BaSrAl2F10 (C2)

BaSrAl2F10 was built from SrGaF5 (C2/c) by replacing 50% of the Sr by Ba in an ordered pattern, then replacing Ga by Al.

Structure relaxed by HSE06 in the program VASP. Also run on that structure: rSCAN (VASP). Relaxed separately: r2SCAN (VASP) and the machine-learned potential PET-MAD-S 1.6.

Computing times, on virtual CPUs of a shared Intel Xeon server
Method | k-points | One run
HSE06 (VASP) | 3×3×2 | 6.8 min on 12 CPUs
r2SCAN (VASP) | 5×5×4 | 3.5 min on 6 CPUs
rSCAN (VASP) | 5×5×4 | 18 min on 2 CPUs
sX-LDA (VASP) | 3×3×2 | 6.2 min on 8 CPUs
HSE06+BSE (VASP) | 3×3×3 | 11 min on 16 CPUs
PET-MAD-S 1.6 | n/a | under 1 s on 1 CPU
One run is the wall time to compute the 14-atom cell from scratch, at fixed geometry with those k-points, plus any analysis of its bands, orbitals and charges, which differs between methods. Semilocal runs correct the energies, forces and stresses of HSE06 (VASP) for a coarse k-mesh, and a single run's time leaves them out. The time of a method with +BSE in its name includes its semilocal bands and screening, but not the run whose gap it borrows.

The HSE06 k-mesh is coarse, which can put its gap about 0.05 eV off.

The crystal is monoclinic (C2). Its primitive cell in fractional coordinates:
a, b, c = 5.717, 5.717, 7.678 Å; α, β, γ = 109.19°, 109.19°, 72.64°
F 0.9557 0.0443 0.25
F 0.0491 0.9509 0.75
F 0.7401 0.2684 0.9607
F 0.2478 0.7175 0.011
F 0.7316 0.2599 0.5393
F 0.2825 0.7522 0.489
F 0.1973 0.2319 0.6041
F 0.811 0.7854 0.3978
F 0.7681 0.8027 0.8959
F 0.2146 0.189 0.1022
Al 0.994 0.9943 0.993
Al 0.0057 0.006 0.507
Ba 0.5438 0.4562 0.25
Sr 0.4587 0.5413 0.75

Ba has 7 F at 2.52 to 2.79 Å; Sr has 7 F at 2.41 to 2.77 Å; Al has 6 F at 1.75 to 1.98 Å.

At 0 K, PET-MAD-S 1.6 finds no imaginary vibration in a supercell of 56 atoms.

Property | HSE06 | r2SCAN | PET-MAD-S 1.6 | rSCAN
Band gap (eV) | 9.11 | 7.76 | n/a | 7.66
Formation energy (eV/atom) | −3.873 | −4.011 | −4.004 | n/a
Volume per atom (Å³) | 15.62 | 15.43 | 14.72 | n/a
Bulk modulus (GPa) | n/a | n/a | 21 | n/a
Harmonic-mean electron mass (m_e) | 0.547 | 0.556 | n/a | n/a

In HSE06 the gap is direct; the valence edge is mainly F p; the conduction edge is mainly F s and Al s. Excitons were added by the Bethe-Salpeter equation (HSE06+BSE, in VASP), on PBEsol bands moved rigidly to the gap of HSE06. In tests, such excitons' binding energies lay up to 35% above those of published calculations. The ions are held still. In a polar crystal their screening weakens the real binding, at times severalfold if it is well under 1 eV. The equation's k-mesh and limited bands can put its refractive index 5% off, or 10% near the absorption edge. HSE06's gap is often 1 to 3 eV too narrow in a wide-gap crystal, and about 1 eV in a thin film, which puts the excitons too low by as much, and an index up to 15% too high. In HSE06+BSE, the lowest direct exciton's binding energy is 1.76 eV and the mean refractive index at 589 nm is 1.46. The binding energy counts from the smallest direct gap, and that exciton is dark or weak.